Computed properties of Mg2ZrAu4Ge (P4/mmm)

Mg2ZrAu4Ge was derived from Mg2ZrRh4Ge (P4/mmm) by replacing Rh by Au.

How was it computed?
r2SCAN: meta-GGA DFT (our DFT code), gave the structure
HSE06: hybrid DFT (our DFT code), relaxed for itself

Computing times, on virtual CPUs of a shared AMD EPYC server
Method | k-points | One run
r2SCAN (our DFT code) | 9×9×6 | 78 s on 1 CPU
OFR2 (VASP) | 9×9×6 | not given
r2SCAN+SOC (our DFT code) | 9×9×6 | 89 s on 2 CPUs
HSE06 (our DFT code) | 7×7×5 | 53 s on 6 CPUs
One run is the wall time to compute the 8-atom cell from scratch, at fixed geometry with those k-points, plus any analysis of its bands, orbitals and charges, which differs between methods.

The resistivity is only the part that phonons cause in a perfect, ordered crystal, by the Boltzmann equation with harmonic phonons and no thermal expansion. In tests, half of 74 compounds measured 1.1 to 2 times r2SCAN's value, or 1.2 to 2.1 times PBEsol's, in part from their defects. A quarter measured more, carbides often several times as much, and a few about a third less than was computed. Spin-orbit coupling is left out, and can matter with Au: in tests with Ta, W, Re, Ir and Pt, leaving it out put the resistivity 4 to 36% low. The mean over directions is the inverse of the mean conductivity, and is near a polycrystal's value. HSE06 tends to make a metal's bands too wide and its moments too large, so a GGA is often nearer to measurement.

What does the calculation predict?
Property | Method and value
Formation energy (eV/atom) | r2SCAN gives −0.397, HSE06 gives −0.384
Volume per atom (Å³) | r2SCAN gives 18.35, HSE06 gives 18.44
Resistivity from phonons at 300 K (mean over directions), in μΩ cm | r2SCAN gives 41.8
Bulk modulus (GPa) | HSE06 gives 95

It has no band gap in r2SCAN. It has none in HSE06 either. Local-orbital optB88-vdW in the program CP2K has no result, as it failed a test of convergence.

What is known of its stability?
At 0 K, r2SCAN finds no imaginary vibration in a supercell of 144 atoms, though the machine-learned potential SevenNet-0 finds a vibration that is very soft or unstable.

Where are the atoms?
The crystal is tetragonal (P4/mmm). Its primitive cell in extended XYZ format, in Å:
8
Lattice="4.5055 0 0 0 4.5055 0 0 0 7.2309" pbc="T T T"
Mg 0 0 0
Mg 2.253 2.253 3.615
Ge 2.253 2.253 0
Zr 0 0 3.615
Au 0 2.253 1.83
Au 0 2.253 5.401
Au 2.253 0 1.83
Au 2.253 0 5.401